Trigonal Ag9Al5In from first principles

Ag9Al5In was modelled from Ag3Al2 (P-3m1) by replacing 16.7% of the Al by Ga in an ordered pattern, then replacing Ga by In.

Structure relaxed by r2SCAN in our DFT code. Relaxed separately: PBEsol (our DFT code) and the machine-learned potential PET-OMAD-S.

Computing times, on virtual CPUs of a shared AMD EPYC server
Method | k-points | One run
r2SCAN (our DFT code) | 5×5×5 | 2.1 min on 1 CPU
r2SCAN (GPAW) | 5×5×5 | not given
PBEsol (our DFT code) | 5×5×5 | 68 s on 1 CPU
r2SCAN+rVV10 (our DFT code) | 5×5×5 | 72 s on 1 CPU
HSE06 (our DFT code) | 5×5×5 | 87 s on 8 CPUs
PET-OMAD-S | n/a | under 1 s on 1 CPU
One run is the wall time to compute the 15-atom cell from scratch, at fixed geometry with those k-points, plus any analysis of its bands, orbitals and charges, which differs between methods.

A machine-learned potential finds that this structure, once disturbed, distorts and gains at least 7 meV per atom. The density of states is a broadened average over interpolated bands, and can be 20% or more from the value at the Fermi level itself.

Property | r2SCAN | PBEsol | PET-OMAD-S
Formation energy (eV/atom) | 0.016 | −0.012 | 0.006
Volume per atom (Å³) | 18.55 | 18.12 | 18.13
Density of states within 0.4 eV of E_F (states/eV per atom) | 0.25 | 0.27 | n/a

It has no band gap in r2SCAN. It has none in HSE06 either. With 7×7×7 k-points in place of 5×5×5, r2SCAN gives a density of states within 0.4 eV of E_F of 0.27 states/eV per atom.

At 0 K, PET-OMAD-S finds it unstable, with imaginary vibration at the zone centre (down to 38i cm⁻¹).

The crystal is trigonal, R3 (No. 146, hexagonal axes), with a = 7.684 Å, c = 16.323 Å. Its sites are In 3a (0, 0, 0.2756); Al 3a (0, 0, 0.6171), 3a (0, 0, 0.9478), 9b (0.0010, 0.3353, 0.0472); Ag 9b (0.3336, 0.3277, 0.0129), 3a (0, 0, 0.1102), 3a (0, 0, 0.4525), 3a (0, 0, 0.7845), 9b (0.0009, 0.3539, 0.2107).